Relaxed structures from a DFT study of S on O's site in ZnInGaO4 (R3m)

They can include metastable forms and reference structures, such as a clean host or a free molecule. Learned potentials proposed many of the starting structures, and made any amorphous part.

A periodic cell (Ga9In9O35SZn9, charge +6), relaxed in r2SCAN:
63
Lattice="-4.966 -8.6013 0 4.966 -8.6013 0 -1.6553 -4.7785 8.5883" pbc="T T T"
Zn 1.654 -8.482 0.039
Zn 3.134 -5.574 0.008
Zn -1.504 -2.767 0.099
O 0.441 -14.952 0.241
Zn -1.457 -8.857 0.153
Zn 4.817 -8.687 0.214
O -2.094 -6.322 0.231
O -3.293 -9.471 0.511
O -1.734 -12.304 0.577
O 0.163 -9.596 0.639
O 3.2 -9.533 0.638
O 1.534 -6.605 0.577
O 0.066 -3.779 0.603
O -0.002 -17.033 2.335
O -1.557 -14.359 2.271
O 0.14 -11.538 2.323
O -1.621 -8.446 2.332
O 3.21 -11.506 2.374
O 1.655 -14.246 2.463
Ga -1.603 -12.411 2.496
Ga -3.298 -9.447 2.529
Ga 1.655 -6.637 2.518
Ga -0.008 -3.776 2.545
Ga 0.07 -9.55 2.588
Ga 3.275 -9.507 2.586
O 1.668 -8.531 2.638
O -0.095 -5.707 2.569
O -3.294 -11.384 2.678
Ga 0.024 -15.195 2.764
Ga -1.71 -6.621 2.765
Ga 1.659 -12.417 2.873
O -1.522 -12.476 4.415
O -1.552 -18.152 4.503
O -3.219 -15.169 4.457
O -5.027 -12.321 4.547
O -0.053 -9.581 4.473
O -3.345 -9.392 4.471
O 0.042 -15.206 4.602
O -1.771 -6.631 4.627
O 1.654 -12.441 4.689
In -3.188 -11.422 5.176
In 0.021 -5.742 5.383
In 1.655 -8.547 5.493
In 0.009 -17.096 5.593
In 3.229 -11.38 5.589
In -1.663 -8.571 5.649
In -1.638 -14.29 5.651
In -0.018 -11.415 5.685
In 1.643 -14.305 5.829
O 0.019 -7.57 6.547
O -1.767 -10.513 6.566
O -1.651 -16.237 6.661
O -3.318 -13.264 6.678
O -0.033 -13.318 6.7
O 1.649 -10.414 6.662
O -3.349 -7.653 6.78
O -1.566 -4.636 6.797
O -4.987 -10.402 6.908
Zn -4.869 -12.561 7.542
S -0.026 -18.835 8.497
Zn -1.679 -10.396 8.504
Zn -0.023 -7.575 8.487
Zn -1.804 -16.172 8.572

A periodic cell (Ga9In9O35SZn9, charge +5, atomic moments summing to 0.8 μB), relaxed in r2SCAN:
63
Lattice="-4.966 -8.6013 0 4.966 -8.6013 0 -1.6553 -4.7785 8.5883" pbc="T T T"
Zn -3.294 -5.978 0.058
Zn 3.244 -5.791 0.06
Zn 0.043 -17.128 0.166
Zn -3.067 -11.598 0.324
O 3.032 -9.947 0.271
O 0.045 -3.695 0.507
O -0.043 -15.288 0.606
O -1.489 -12.534 0.634
O -3.318 -9.625 0.56
O -0.139 -9.522 0.573
O -1.605 -6.739 0.581
O 1.538 -6.598 0.583
O -0.147 -17.306 2.334
O 1.635 -14.224 2.338
O 0.152 -11.539 2.338
O 1.707 -8.642 2.313
O 3.21 -11.483 2.434
O -3.279 -11.518 2.527
Ga -3.358 -9.599 2.541
Ga 0.03 -9.6 2.493
Ga -1.678 -6.689 2.519
Ga 1.613 -6.699 2.531
Ga -0.047 -3.791 2.531
Ga -0.047 -15.308 2.561
O -1.683 -14.378 2.594
Ga -1.566 -12.479 2.613
O -0.052 -5.694 2.636
O -1.682 -8.637 2.688
Ga 3.223 -9.621 2.764
Ga 1.676 -12.433 2.876
O 0.132 -9.684 4.41
O 0.032 -15.388 4.487
O -5.087 -12.351 4.525
O -1.603 -12.406 4.506
O -3.466 -9.547 4.488
O 1.617 -6.815 4.471
O -1.83 -6.691 4.508
O -1.743 -18.247 4.6
O 1.672 -12.432 4.7
In -1.599 -8.735 5.131
In -0.027 -5.746 5.362
In -0.128 -17.279 5.542
In -1.722 -14.36 5.495
In 1.533 -14.325 5.579
In -3.35 -11.478 5.557
In -0.05 -11.477 5.71
In 1.598 -8.643 5.661
In 3.291 -11.507 5.782
O -3.394 -13.408 6.533
O -1.735 -10.413 6.544
O -1.683 -16.253 6.631
O -0.162 -7.678 6.551
O -0.1 -13.441 6.662
O -4.993 -10.491 6.747
O 1.611 -10.541 6.712
O -1.738 -5.109 6.817
O 1.394 -16.259 6.994
Zn -1.602 -7.022 7.653
Zn -1.795 -16.125 8.548
S 0.886 -16.105 8.47
Zn -3.39 -13.384 8.473
Zn -1.724 -10.378 8.512
Zn -0.272 -13.214 8.587

A periodic cell (Ga9In9O35SZn9), relaxed in r2SCAN:
63
Lattice="-4.966 -8.6013 0 4.966 -8.6013 0 -1.6553 -4.7785 8.5883" pbc="T T T"
Zn 0.003 -17.204 0.04
Zn 0.001 -5.737 0.008
O 0.008 -15.192 0.506
O -1.64 -12.405 0.547
O -3.226 -9.606 0.517
O -0.011 -9.58 0.547
O 3.23 -9.616 0.507
O 1.636 -12.413 0.556
O -1.664 -6.688 0.558
O 1.654 -6.689 0.579
O -0.008 -3.819 0.558
Ga 0.009 -15.042 2.503
O -1.691 -14.286 2.502
O 1.704 -14.285 2.506
Ga -1.644 -12.416 2.524
Ga 1.651 -12.421 2.541
O -3.293 -11.535 2.501
O 0.007 -11.472 2.523
O 3.292 -11.535 2.507
Ga -3.098 -9.68 2.501
Ga 3.102 -9.688 2.503
Ga 0 -9.57 2.524
O -1.589 -8.583 2.506
O 1.597 -8.594 2.499
Ga -1.648 -6.681 2.532
Ga 1.65 -6.686 2.536
O 0.001 -5.734 2.514
Ga -0.004 -3.834 2.532
S 0 -17.201 2.559
O -3.305 -15.295 4.473
O 0.011 -15.162 4.493
O -4.972 -12.422 4.483
O -1.644 -12.416 4.478
O 1.657 -12.426 4.503
O -3.194 -9.626 4.482
O 0.001 -9.57 4.479
O 3.205 -9.629 4.492
O -1.661 -6.685 4.482
In 0.003 -17.202 5.427
In -0.002 -5.734 5.539
In -1.653 -14.322 5.557
In 1.658 -14.325 5.599
In -3.296 -11.473 5.562
In -0.004 -11.466 5.554
In 3.303 -11.475 5.596
In -1.644 -8.61 5.56
In 1.646 -8.608 5.56
O -1.635 -16.257 6.566
O -3.313 -13.378 6.594
O -0.013 -13.352 6.63
O -4.953 -10.479 6.57
O -1.643 -10.518 6.644
O 1.627 -10.513 6.628
O -3.331 -7.673 6.57
O -0.002 -7.643 6.596
O -1.645 -4.783 6.657
Zn -1.649 -16.251 8.531
Zn -4.943 -10.477 8.53
Zn -3.33 -7.686 8.53
Zn -3.287 -13.366 8.551
Zn -0.033 -13.367 8.574
Zn 1.627 -10.491 8.572
Zn -0.003 -7.675 8.554

A periodic cell (Ga9In9O35SZn9, charge +2), relaxed in r2SCAN:
63
Lattice="-4.966 -8.6013 0 4.966 -8.6013 0 -1.6553 -4.7785 8.5883" pbc="T T T"
Zn 1.619 -14.338 0.008
Zn 3.294 -11.437 0.009
Zn -3.307 -11.473 0.083
Zn -1.651 -8.605 0.084
Zn -0.002 -5.736 0.119
O -0.107 -15.205 0.507
O -1.633 -12.422 0.545
O 1.646 -12.42 0.535
O 0.007 -9.581 0.546
O 3.182 -9.509 0.508
O -3.838 -9.255 0.608
O -1.698 -6.705 0.58
O 1.685 -6.709 0.572
O -0.009 -3.782 0.581
S -4.48 -8.881 2.076
O -3.207 -11.472 2.381
O -1.6 -8.688 2.381
Ga 0.021 -15.193 2.459
O 1.682 -14.319 2.519
Ga -1.6 -12.477 2.518
Ga 1.653 -12.423 2.488
O 0.002 -11.47 2.522
O 3.31 -11.5 2.518
Ga 0.073 -9.579 2.519
Ga 3.237 -9.625 2.459
Ga -1.651 -6.724 2.545
Ga 1.664 -6.696 2.522
O -0.002 -5.733 2.481
Ga 0.032 -3.81 2.546
O -1.648 -14.339 2.586
O 1.662 -8.606 2.588
Ga -2.835 -9.831 3.13
O -1.524 -18.099 4.384
O 0.012 -15.435 4.383
O 1.636 -12.414 4.422
O -3.335 -15.278 4.468
O -4.858 -12.391 4.466
O -1.715 -12.372 4.495
O -0.077 -9.532 4.496
O -1.631 -6.801 4.466
O -3.223 -9.61 4.835
In 1.639 -14.364 5.391
In 3.326 -11.442 5.392
In -1.663 -14.353 5.478
In 0.003 -11.471 5.515
In 1.666 -8.587 5.477
In 0 -5.735 5.512
In 0.002 -17.203 5.704
In -3.294 -11.541 5.833
In -1.587 -8.58 5.833
O -1.693 -4.757 6.428
O -0.005 -13.418 6.511
O 1.684 -10.489 6.511
O -1.676 -16.235 6.579
O -5.032 -10.551 6.645
O -3.311 -7.568 6.647
O -3.343 -13.469 6.716
O 0.061 -7.574 6.716
O -1.575 -10.559 6.751
Zn 2.86 -13.121 8.234
Zn -1.659 -16.247 8.536
Zn -0.111 -13.349 8.462
Zn 1.571 -10.435 8.462

A periodic cell (Ga9In9O35SZn9, charge +1, atomic moments summing to 0.8 μB), relaxed in r2SCAN:
63
Lattice="-4.966 -8.6013 0 4.966 -8.6013 0 -1.6553 -4.7785 8.5883" pbc="T T T"
O 0.002 -15.21 0.517
O -1.645 -12.408 0.547
O 1.641 -12.415 0.547
O -3.239 -9.599 0.525
O -0.008 -9.574 0.547
O 3.244 -9.599 0.518
O -1.661 -6.691 0.567
O 1.656 -6.691 0.565
O -0.002 -3.82 0.567
S -0.005 -17.198 2.39
Ga 0.006 -15.013 2.54
O -1.69 -14.285 2.5
O 1.7 -14.284 2.504
Ga -1.643 -12.414 2.523
Ga 1.649 -12.419 2.536
O -3.291 -11.531 2.518
O 0.008 -11.473 2.515
O 3.291 -11.533 2.504
Ga -3.074 -9.693 2.53
Ga 3.075 -9.701 2.542
Ga -0.001 -9.572 2.522
O -1.591 -8.587 2.518
O 1.596 -8.596 2.5
Ga -1.642 -6.68 2.536
Ga 1.649 -6.686 2.528
O 0.004 -5.737 2.515
Ga -0.001 -3.84 2.536
O -1.682 -18.185 4.479
O -3.299 -15.298 4.466
O 0.009 -15.255 4.478
O -4.978 -12.422 4.484
O -1.641 -12.418 4.478
O 1.658 -12.426 4.5
O -3.283 -9.573 4.472
O 0.002 -9.572 4.478
O -1.664 -6.681 4.483
In 0.005 -5.737 5.537
In 0 -17.202 5.569
In -1.661 -14.328 5.554
In 1.661 -14.33 5.581
In -3.303 -11.477 5.553
In -0.004 -11.466 5.558
In 3.309 -11.476 5.583
In -1.644 -8.603 5.553
In 1.646 -8.6 5.553
O -1.653 -16.247 6.585
O -3.316 -13.378 6.596
O -0.007 -13.377 6.61
O -4.958 -10.506 6.596
O -1.661 -10.509 6.624
O 1.648 -10.507 6.609
O -3.311 -7.655 6.596
O -0.003 -7.641 6.596
O -1.646 -4.783 6.662
Zn -1.656 -16.247 8.545
Zn -3.281 -13.361 8.548
Zn -0.003 -7.681 8.548
Zn -6.614 -13.382 8.587
Zn -0.038 -13.363 8.56
Zn -4.935 -10.487 8.553
Zn -1.658 -10.514 8.586
Zn 1.62 -10.487 8.559
Zn -3.315 -7.685 8.553

A periodic cell (Ga9In9O35SZn9, charge +6), relaxed in r2SCAN:
63
Lattice="-4.966 -8.6013 0 4.966 -8.6013 0 -1.6553 -4.7785 8.5883" pbc="T T T"
Zn -3.297 -5.831 0.018
Zn 0.104 -5.777 0.007
Zn -1.542 -2.808 0.021
Zn -1.57 -14.44 0.083
Zn 1.784 -8.6 0.086
Zn -1.757 -8.272 0.147
O -1.132 -12.222 0.23
O 0.055 -10.124 0.222
Zn 1.368 -2.95 0.15
O -3.207 -9.606 0.492
O 0.08 -15.371 0.59
O 3.418 -9.565 0.589
O 1.694 -6.696 0.628
O -1.588 -6.496 0.666
O -0.112 -3.952 0.667
O -3.179 -11.569 2.29
O -1.494 -8.64 2.289
O -1.587 -14.257 2.409
O 1.67 -14.204 2.39
O 3.211 -11.532 2.386
O 1.626 -8.682 2.403
Ga 0.066 -15.306 2.55
O 0.087 -11.506 2.503
Ga -3.198 -9.608 2.519
Ga 3.361 -9.59 2.548
O 0.102 -17.253 2.587
Ga -1.62 -6.659 2.598
Ga 1.715 -6.711 2.567
Ga 0.003 -3.847 2.596
Ga -1.563 -12.416 2.753
Ga 0.044 -9.621 2.752
O 0.065 -5.758 2.794
Ga 1.675 -12.426 2.927
O -3.15 -9.639 4.431
O -1.624 -18.189 4.502
O 0.05 -15.293 4.505
O -4.905 -12.292 4.495
O -1.728 -6.792 4.497
O -3.151 -15.373 4.55
O -1.605 -12.385 4.603
O -0.003 -9.607 4.603
O 1.685 -12.437 4.739
In -0.006 -5.718 5.26
In 0.13 -17.269 5.357
In -1.543 -14.289 5.517
In 1.679 -8.708 5.518
In -3.267 -11.456 5.65
In 1.694 -14.383 5.743
In 3.378 -11.469 5.739
In -1.637 -8.629 5.653
In 0.042 -11.488 5.811
O -1.506 -4.857 6.595
O -3.254 -13.445 6.716
O 0.001 -13.445 6.739
O -1.641 -10.508 6.689
O 1.718 -10.477 6.734
O -4.903 -10.428 6.687
O -3.342 -7.73 6.69
O 0.105 -7.646 6.719
O -1.606 -16.283 6.865
Zn -3.531 -15.144 7.602
S -1.434 -16.382 8.442
Zn -6.556 -13.411 8.541

A periodic cell (Ga9In9O35SZn9, charge +2), relaxed in r2SCAN:
63
Lattice="-4.966 -8.6013 0 4.966 -8.6013 0 -1.6553 -4.7785 8.5883" pbc="T T T"
Zn -1.65 -14.325 0.031
Zn -4.842 -8.484 0.005
Zn 1.62 -8.601 0.056
Zn -0.995 -2.535 0.311
O 0.066 -15.223 0.555
O -1.579 -12.401 0.554
O -3.302 -9.588 0.577
O -0.063 -9.539 0.552
O 3.411 -9.366 0.579
O -1.645 -6.749 0.562
O 1.655 -6.674 0.557
O 0.243 -3.888 0.617
O 1.706 -14.192 2.38
O 0.18 -11.541 2.354
O 3.34 -11.492 2.414
Ga 0.046 -15.229 2.516
O -1.641 -14.339 2.503
Ga -1.569 -12.425 2.52
Ga -3.283 -9.573 2.53
Ga 0.008 -9.599 2.498
Ga 3.304 -9.516 2.532
O 1.639 -8.615 2.455
Ga -1.681 -6.706 2.533
Ga 1.643 -6.695 2.504
O -0.042 -5.772 2.546
O 0.023 -17.172 2.605
O -3.247 -11.483 2.603
O -1.641 -8.61 2.587
Ga 0.079 -3.877 2.59
Ga 1.747 -12.393 2.859
O -3.361 -15.319 4.432
O 0.003 -9.685 4.442
O 3.2 -9.681 4.425
O 0.064 -15.257 4.465
O -5.033 -12.462 4.486
O -1.571 -12.419 4.468
O -3.326 -9.559 4.487
O -1.818 -6.737 4.544
O 1.645 -12.455 4.67
In -0.13 -17.273 5.296
In -1.641 -8.699 5.438
In -1.688 -14.349 5.468
In -3.32 -11.507 5.482
In 1.589 -8.645 5.485
In -0.045 -5.777 5.507
In 1.586 -14.368 5.705
In -0.034 -11.495 5.708
In 3.288 -11.511 5.675
O -1.749 -16.269 6.444
O -4.983 -10.567 6.512
O -3.344 -13.411 6.553
O -1.721 -10.507 6.622
O -0.088 -7.691 6.564
O -0.071 -13.441 6.682
O 1.629 -10.501 6.661
O -1.671 -4.869 6.663
O 1.251 -16.45 6.81
S 0.425 -16.89 8.279
Zn -1.763 -16.126 8.407
Zn -4.822 -16.248 8.51
Zn -3.323 -13.382 8.508
Zn -4.88 -10.593 8.48
Zn -1.673 -10.543 8.585

A periodic cell (Ga25In25O99SZn25), relaxed in r2SCAN:
175
Lattice="-8.2766 -4.7785 8.5883 0 9.557 8.5883 -8.2766 4.7785 -8.5883" pbc="T T T"
Ga -9.931 3.826 -6.071
Ga -6.624 3.825 -6.071
O -8.277 4.78 -6.099
Ga -8.277 6.689 -6.071
O -9.928 3.831 -4.129
O -6.629 3.831 -4.129
O -8.279 6.685 -4.129
In -9.946 1.903 -3.097
In -6.613 1.903 -3.094
In -11.604 4.778 -3.087
In -4.952 4.778 -3.09
In -9.939 7.664 -3.088
In -6.617 7.666 -3.094
In -13.246 1.916 -3.028
In -3.312 1.916 -3.026
In -8.28 4.78 -3.026
In -8.278 10.515 -3.028
O -8.28 2.806 -2.07
O -9.986 5.769 -2.065
O -6.57 5.771 -2.07
O -11.58 2.873 -1.995
O -4.979 2.875 -1.993
O -8.277 8.592 -1.993
Zn -8.277 2.59 -0.132
Zn -10.163 5.869 -0.118
Zn -6.38 5.874 -0.13
Zn -13.246 0.004 -0.01
Zn -3.31 0.005 -0.009
Zn -11.574 2.877 -0.026
Zn -4.982 2.879 -0.021
Zn -8.277 8.585 -0.023
S -8.269 4.775 0.347
O -13.236 1.919 0.544
O -3.321 1.92 0.545
O -8.278 10.506 0.544
O -9.955 1.853 0.555
O -6.601 1.851 0.559
O -11.652 4.79 0.554
O -4.902 4.793 0.559
O -9.973 7.699 0.554
O -6.58 7.696 0.555
Ga -11.587 -0.957 2.524
Ga -8.278 -0.957 2.531
Ga -4.967 -0.957 2.524
O -13.24 0.004 2.504
O -9.932 -0.007 2.519
O -6.623 -0.01 2.524
O -3.313 0.005 2.504
Ga -13.227 1.921 2.508
Ga -9.928 1.905 2.533
Ga -6.628 1.903 2.535
Ga -3.327 1.922 2.511
O -14.894 2.87 2.506
O -11.568 2.88 2.486
O -4.987 2.88 2.482
O -1.66 2.869 2.506
Ga -14.902 4.783 2.522
Ga -11.594 4.788 2.531
Ga -4.961 4.79 2.533
Ga -1.653 4.782 2.524
O -13.252 5.742 2.515
O -3.301 5.743 2.517
Ga -13.247 7.649 2.531
Ga -9.943 7.649 2.531
Ga -6.613 7.648 2.531
Ga -3.307 7.651 2.531
O -11.598 8.608 2.514
O -8.277 8.58 2.484
O -4.958 8.607 2.513
Ga -11.593 10.516 2.523
Ga -8.277 10.496 2.505
Ga -4.963 10.516 2.524
O -9.931 11.466 2.508
O -6.622 11.466 2.507
O -8.278 2.842 2.594
Ga -8.275 4.779 2.632
O -9.954 5.749 2.574
O -6.599 5.75 2.591
O -13.217 1.93 4.446
O -3.341 1.93 4.447
O -8.279 10.484 4.443
O -11.582 -0.964 4.472
O -8.279 -0.955 4.483
O -4.974 -0.963 4.472
O -9.95 1.904 4.49
O -6.608 1.906 4.491
O -14.905 4.794 4.469
O -11.601 4.777 4.487
O -8.284 4.786 4.528
O -4.952 4.774 4.489
O -1.652 4.793 4.47
O -13.247 7.65 4.481
O -9.936 7.661 4.487
O -6.621 7.667 4.488
O -3.311 7.65 4.482
O -11.604 10.514 4.47
O -4.954 10.515 4.471
In -8.279 -2.864 5.55
In -9.936 -0.002 5.555
In -6.622 -0.001 5.553
In -11.59 2.872 5.557
In -8.279 2.857 5.555
In -4.969 2.871 5.56
In -13.248 5.738 5.551
In -9.947 5.745 5.567
In -6.611 5.745 5.554
In -3.308 5.739 5.553
In -14.9 8.604 5.55
In -11.592 8.606 5.551
In -8.279 8.605 5.553
In -4.964 8.608 5.554
In -1.656 8.605 5.55
O -9.933 -1.911 6.614
O -6.625 -1.911 6.613
O -11.594 0.955 6.61
O -8.279 0.953 6.614
O -4.965 0.954 6.609
O -13.25 3.827 6.608
O -9.935 3.825 6.618
O -6.625 3.828 6.615
O -3.307 3.827 6.609
O -14.9 6.695 6.612
O -11.597 6.697 6.617
O -8.277 6.697 6.616
O -4.962 6.696 6.615
O -1.655 6.696 6.612
O -13.246 9.561 6.611
O -9.938 9.565 6.605
O -6.621 9.566 6.607
O -3.309 9.561 6.613
Zn -9.934 -1.912 8.579
Zn -6.622 -1.912 8.578
Zn -11.535 0.969 8.575
Zn -8.278 0.963 8.579
Zn -5.018 0.969 8.575
Zn -9.925 3.829 8.582
Zn -6.631 3.83 8.579
Zn -13.208 3.865 8.574
Zn -3.346 3.864 8.575
Zn -14.901 6.692 8.578
Zn -11.584 6.691 8.582
Zn -8.277 6.686 8.581
Zn -4.972 6.691 8.58
Zn -1.654 6.692 8.578
Zn -9.953 9.512 8.569
Zn -6.606 9.51 8.57
O -8.278 -2.865 9.138
O -9.914 -0.004 9.147
O -6.641 -0.004 9.146
O -11.579 2.875 9.147
O -8.277 2.87 9.149
O -4.977 2.875 9.146
O -9.932 5.737 9.148
O -6.624 5.736 9.149
O -13.24 5.756 9.147
O -3.316 5.756 9.147
O -14.9 8.603 9.138
O -11.605 8.592 9.147
O -8.279 8.596 9.146
O -4.951 8.592 9.147
O -1.656 8.604 9.139
O -8.277 0.961 11.097
Ga -8.277 2.869 11.119
O -9.929 3.827 11.099
O -6.624 3.826 11.099
Ga -9.932 5.736 11.119
Ga -6.623 5.736 11.119
O -11.584 6.69 11.094
O -8.277 6.69 11.098
O -4.97 6.691 11.095
O -8.278 2.868 13.069
O -9.935 5.738 13.069
O -6.623 5.738 13.069
O -8.278 4.782 15.197
Zn -8.278 4.781 17.164

A periodic cell (Ga25In25O99SZn25, charge +4), relaxed in r2SCAN:
175
Lattice="-8.2766 -4.7785 8.5883 0 9.557 8.5883 -8.2766 4.7785 -8.5883" pbc="T T T"
Ga -9.923 3.829 -6.064
Ga -6.586 3.787 -6.123
Ga -8.288 6.742 -6.125
O -8.245 4.799 -5.904
O -6.54 3.721 -4.136
O -8.324 6.82 -4.14
O -9.897 3.844 -4.024
In -8.137 4.865 -3.484
In -6.483 1.84 -3.144
In -10.009 1.889 -3.088
In -3.273 1.888 -3.057
In -11.647 4.729 -3.087
In -4.907 4.779 -3.08
In -6.592 7.701 -3.081
In -9.925 7.801 -3.134
In -8.282 10.56 -3.057
In -13.284 1.891 -3.026
O -6.601 5.748 -2.153
O -4.966 2.842 -2.01
O -11.569 2.881 -1.981
O -8.298 8.618 -2.007
O -9.58 5.497 -1.651
O -8.327 3.306 -1.611
S -8.739 4.542 -0.641
Zn -6.561 5.774 -0.179
Zn -4.912 2.848 -0.055
Zn -8.267 8.66 -0.051
Zn -11.635 2.839 -0.012
Zn -3.342 5.723 -0.029
Zn -4.99 8.583 -0.027
Zn -8.283 2.189 0.207
Zn -10.536 6.066 0.218
O -5.037 4.748 0.513
O -6.683 7.604 0.513
O -10.056 1.771 0.562
O -6.505 1.826 0.578
O -13.274 1.892 0.553
O -3.302 1.886 0.564
O -11.782 4.741 0.564
O -9.949 7.784 0.573
O -8.293 10.537 0.565
O -8.285 2.935 2.3
O -6.777 5.647 2.347
O -9.884 5.696 2.309
Ga -11.594 -0.982 2.523
Ga -8.276 -0.957 2.536
Ga -4.961 -0.965 2.531
O -13.245 -0.009 2.52
O -9.938 -0.018 2.53
O -6.613 -0.003 2.534
Ga -13.254 1.905 2.511
Ga -3.286 1.899 2.521
O -14.905 2.873 2.511
O -11.587 2.868 2.48
O -1.678 2.891 2.528
Ga -14.925 4.789 2.523
Ga -5.029 4.763 2.497
Ga -1.699 4.807 2.481
O -13.264 5.74 2.538
O -3.385 5.714 2.463
Ga -13.245 7.65 2.535
Ga -6.665 7.602 2.498
Ga -3.34 7.628 2.493
O -5.019 8.549 2.462
O -11.584 8.61 2.533
Ga -11.593 10.522 2.531
Ga -8.277 10.541 2.522
Ga -4.963 10.462 2.482
O -6.612 11.437 2.54
O -3.292 -0.004 2.603
Ga -9.976 1.882 2.568
Ga -6.576 1.894 2.575
O -4.93 2.849 2.573
Ga -11.639 4.756 2.573
Ga -9.925 7.693 2.577
O -8.277 8.641 2.565
O -9.927 11.488 2.598
Ga -8.331 4.749 2.82
O -13.211 1.932 4.445
O -1.687 4.871 4.431
O -3.32 7.641 4.437
O -4.899 10.44 4.43
O -11.574 -0.981 4.466
O -8.274 -0.962 4.476
O -4.992 -0.981 4.481
O -9.879 1.949 4.475
O -6.672 1.945 4.486
O -14.916 4.808 4.467
O -11.532 4.809 4.479
O -5.039 4.803 4.457
O -9.927 7.591 4.489
O -6.64 7.577 4.457
O -13.249 7.655 4.475
O -11.625 10.507 4.48
O -3.215 1.87 4.568
O -8.311 4.761 4.635
O -8.268 10.617 4.568
In -8.279 -2.87 5.539
In -9.923 -0.01 5.532
In -6.643 -0.01 5.543
In -4.972 2.88 5.525
In -13.25 5.751 5.533
In -3.337 5.765 5.518
In -14.906 8.605 5.536
In -11.609 8.591 5.541
In -8.271 8.594 5.533
In -4.954 8.565 5.518
In -1.661 8.6 5.511
In -11.575 2.876 5.551
In -8.282 2.844 5.711
In -9.956 5.744 5.712
In -6.619 5.738 5.668
O -9.931 -1.92 6.597
O -6.628 -1.913 6.613
O -8.277 0.917 6.632
O -11.572 0.954 6.589
O -4.95 0.961 6.586
O -13.238 3.841 6.59
O -3.302 3.827 6.588
O -14.908 6.701 6.596
O -11.623 6.713 6.633
O -4.95 6.701 6.632
O -1.671 6.704 6.594
O -3.31 9.541 6.593
O -13.251 9.555 6.612
O -9.924 9.574 6.588
O -6.615 9.567 6.588
O -9.961 3.808 6.666
O -6.588 3.808 6.659
O -8.275 6.729 6.661
Zn -9.944 -1.916 8.547
Zn -5.141 0.98 8.545
Zn -14.91 6.683 8.543
Zn -1.641 6.729 8.547
Zn -9.998 9.402 8.548
Zn -3.271 9.552 8.545
Zn -6.643 -1.923 8.572
Zn -8.331 0.949 8.6
Zn -9.954 3.812 8.641
Zn -6.619 3.827 8.636
Zn -3.373 3.946 8.552
Zn -11.624 6.652 8.602
Zn -8.274 6.691 8.639
Zn -4.95 6.7 8.604
Zn -6.547 9.442 8.554
Zn -13.267 9.545 8.567
O -8.303 -2.896 9.139
O -9.981 -0.018 9.122
O -6.684 -0.022 9.149
O -11.626 2.845 9.12
O -8.277 2.859 9.131
O -4.922 2.858 9.142
O -13.286 5.705 9.124
O -9.942 5.741 9.13
O -6.599 5.748 9.14
O -14.937 8.593 9.141
O -11.64 8.565 9.149
O -8.263 8.645 9.141
O -3.278 5.789 9.165
O -4.903 8.603 9.166
O -1.621 8.624 9.185
O -8.307 0.956 11.072
Ga -8.286 2.868 11.101
O -9.956 3.81 11.054
O -6.619 3.821 11.059
Ga -9.937 5.727 11.102
Ga -6.622 5.735 11.112
O -11.602 6.666 11.071
O -8.278 6.695 11.057
O -4.965 6.69 11.096
O -8.278 2.886 13.038
O -9.917 5.728 13.039
O -6.634 5.731 13.052
O -8.288 4.774 15.171
Zn -8.279 4.779 17.104
